Relaxed structures: CdSiAs2

In CdSiAs2, one Cd atom in 10 was replaced by Ge or Ru. All runs used one cell of 40 atoms, in which the atoms and the lattice relaxed.

Ge substituting for Cd in CdSiAs2 (I-42d), 1 in 10, relaxed in HSE06 (our DFT code):
{"group": "I-4", "cell": {"a": 13.293, "c": 10.901}, "sites": [["As", "8g", 0.0334, 0.1415, 0.6256], ["As", "8g", 0.0421, 0.6658, 0.8759], ["As", "8g", 0.0561, 0.6349, 0.3741], ["As", "8g", 0.0681, 0.1602, 0.1244], ["As", "8g", 0.2325, 0.741, 0.6252], ["Cd", "2d", 0, 0.5, 0.75], ["Cd", "8g", 0.1001, 0.8009, 0.2482], ["Cd", "8g", 0.1013, 0.2988, 0.4998], ["Ge", "2a", 0, 0, 0], ["Si", "2b", 0, 0, 0.5], ["Si", "2c", 0, 0.5, 0.25], ["Si", "8g", 0.0997, 0.7994, 0.7506], ["Si", "8g", 0.1004, 0.3028, 0.0007]]}

Ge substituting for Cd in CdSiAs2 (I-42d), 1 in 10, relaxed in PBEsol (our DFT code):
{"group": "I-4", "cell": {"a": 13.198, "c": 10.906}, "sites": [["As", "8g", 0.0349, 0.1424, 0.6253], ["As", "8g", 0.043, 0.6642, 0.876], ["As", "8g", 0.0554, 0.6365, 0.3738], ["As", "8g", 0.0666, 0.1591, 0.1242], ["As", "8g", 0.234, 0.7417, 0.6253], ["Cd", "2d", 0, 0.5, 0.75], ["Cd", "8g", 0.1002, 0.8012, 0.2481], ["Cd", "8g", 0.1013, 0.2987, 0.4995], ["Ge", "2a", 0, 0, 0], ["Si", "2b", 0, 0, 0.5], ["Si", "2c", 0, 0.5, 0.25], ["Si", "8g", 0.0995, 0.7993, 0.7506], ["Si", "8g", 0.1003, 0.3028, 0.0007]]}

Ge substituting for Cd in CdSiAs2 (I-42d), 1 in 10, relaxed in r2SCAN (our DFT code):
{"group": "I-4", "cell": {"a": 13.292, "c": 10.885}, "sites": [["As", "8g", 0.0337, 0.1417, 0.6254], ["As", "8g", 0.0421, 0.6657, 0.8759], ["As", "8g", 0.0563, 0.6349, 0.3741], ["As", "8g", 0.0677, 0.1598, 0.1244], ["As", "8g", 0.2326, 0.7413, 0.6252], ["Cd", "2d", 0, 0.5, 0.75], ["Cd", "8g", 0.1003, 0.8008, 0.2483], ["Cd", "8g", 0.1011, 0.299, 0.4997], ["Ge", "2a", 0, 0, 0], ["Si", "2b", 0, 0, 0.5], ["Si", "2c", 0, 0.5, 0.25], ["Si", "8g", 0.0995, 0.7995, 0.7507], ["Si", "8g", 0.1004, 0.3025, 0.0005]]}

Ge substituting for Cd in CdSiAs2 (I-42d), 1 in 10, relaxed in SG4 (VASP):
{"group": "I-4", "cell": {"a": 13.223, "c": 10.836}, "sites": [["As", "8g", 0.0346, 0.1421, 0.6255], ["As", "8g", 0.0426, 0.6645, 0.8763], ["As", "8g", 0.0555, 0.6363, 0.3735], ["As", "8g", 0.0672, 0.1588, 0.123], ["As", "8g", 0.2333, 0.7414, 0.6257], ["Cd", "2d", 0, 0.5, 0.75], ["Cd", "8g", 0.0998, 0.8014, 0.2473], ["Cd", "8g", 0.1015, 0.2986, 0.4994], ["Ge", "2a", 0, 0, 0], ["Si", "2b", 0, 0, 0.5], ["Si", "2c", 0, 0.5, 0.25], ["Si", "8g", 0.0992, 0.7994, 0.7511], ["Si", "8g", 0.1006, 0.3031, 0.0007]]}

Ge substituting for Cd in CdSiAs2 (I-42d), 1 in 10, relaxed in r2SCAN+D3(BJ) (our DFT code):
{"group": "I-4", "cell": {"a": 13.232, "c": 10.805}, "sites": [["As", "8g", 0.0338, 0.1416, 0.6256], ["As", "8g", 0.0422, 0.6655, 0.876], ["As", "8g", 0.0559, 0.6352, 0.374], ["As", "8g", 0.0677, 0.16, 0.1241], ["As", "8g", 0.2325, 0.7412, 0.6254], ["Cd", "2d", 0, 0.5, 0.75], ["Cd", "8g", 0.1002, 0.8008, 0.248], ["Cd", "8g", 0.1013, 0.2987, 0.4998], ["Ge", "2a", 0, 0, 0], ["Si", "2b", 0, 0, 0.5], ["Si", "2c", 0, 0.5, 0.25], ["Si", "8g", 0.0994, 0.7995, 0.7509], ["Si", "8g", 0.1005, 0.3028, 0.0006]]}

Ru substituting for Cd in CdSiAs2 (I-42d), 1 in 10, spin-polarized, relaxed in HSE06 (our DFT code):
{"group": "I-4", "cell": {"a": 13.187, "c": 10.893}, "sites": [["As", "8g", 0.0346, 0.1419, 0.6258], ["As", "8g", 0.0407, 0.6649, 0.8767], ["As", "8g", 0.06, 0.6357, 0.3713], ["As", "8g", 0.0656, 0.1494, 0.1084], ["As", "8g", 0.2327, 0.7446, 0.6295], ["Cd", "2d", 0, 0.5, 0.75], ["Cd", "8g", 0.096, 0.8038, 0.2428], ["Cd", "8g", 0.0987, 0.3001, 0.4986], ["Ru", "2a", 0, 0, 0], ["Si", "2b", 0, 0, 0.5], ["Si", "2c", 0, 0.5, 0.25], ["Si", "8g", 0.0975, 0.8015, 0.7554], ["Si", "8g", 0.103, 0.3004, 0.9976]]}

Ru substituting for Cd in CdSiAs2 (I-42d), 1 in 10, spin-polarized, relaxed in PBEsol (our DFT code):
{"group": "I-4", "cell": {"a": 13.074, "c": 10.933}, "sites": [["As", "8g", 0.036, 0.1432, 0.6247], ["As", "8g", 0.0413, 0.6637, 0.8769], ["As", "8g", 0.0598, 0.6374, 0.3704], ["As", "8g", 0.0627, 0.1456, 0.1079], ["As", "8g", 0.2345, 0.7453, 0.6293], ["Cd", "2d", 0, 0.5, 0.75], ["Cd", "8g", 0.0964, 0.8048, 0.2432], ["Cd", "8g", 0.0986, 0.3008, 0.4978], ["Ru", "2a", 0, 0, 0], ["Si", "2b", 0, 0, 0.5], ["Si", "2c", 0, 0.5, 0.25], ["Si", "8g", 0.0972, 0.8017, 0.7548], ["Si", "8g", 0.1029, 0.2995, 0.9982]]}

Ru substituting for Cd in CdSiAs2 (I-42d), 1 in 10, spin-polarized, relaxed in r2SCAN (our DFT code):
{"group": "I-4", "cell": {"a": 13.176, "c": 10.899}, "sites": [["As", "8g", 0.0348, 0.1422, 0.6253], ["As", "8g", 0.0408, 0.6649, 0.8766], ["As", "8g", 0.0602, 0.6356, 0.3713], ["As", "8g", 0.0646, 0.1482, 0.1088], ["As", "8g", 0.2331, 0.7446, 0.6294], ["Cd", "2d", 0, 0.5, 0.75], ["Cd", "8g", 0.0963, 0.8038, 0.2435], ["Cd", "8g", 0.0987, 0.3004, 0.4984], ["Ru", "2a", 0, 0, 0], ["Si", "2b", 0, 0, 0.5], ["Si", "2c", 0, 0.5, 0.25], ["Si", "8g", 0.0973, 0.8015, 0.7548], ["Si", "8g", 0.1028, 0.2998, 0.9977]]}

Ru substituting for Cd in CdSiAs2 (I-42d), 1 in 10, spin-polarized, relaxed in r2SCAN+D3(BJ) (our DFT code):
{"group": "I-4", "cell": {"a": 13.113, "c": 10.824}, "sites": [["As", "8g", 0.0349, 0.1422, 0.6254], ["As", "8g", 0.0408, 0.6646, 0.8768], ["As", "8g", 0.0601, 0.636, 0.3711], ["As", "8g", 0.065, 0.1485, 0.1086], ["As", "8g", 0.2332, 0.7447, 0.6297], ["Cd", "2d", 0, 0.5, 0.75], ["Cd", "8g", 0.0959, 0.804, 0.2431], ["Cd", "8g", 0.0987, 0.3002, 0.4983], ["Ru", "2a", 0, 0, 0], ["Si", "2b", 0, 0, 0.5], ["Si", "2c", 0, 0.5, 0.25], ["Si", "8g", 0.0973, 0.8014, 0.755], ["Si", "8g", 0.103, 0.3001, 0.9977]]}
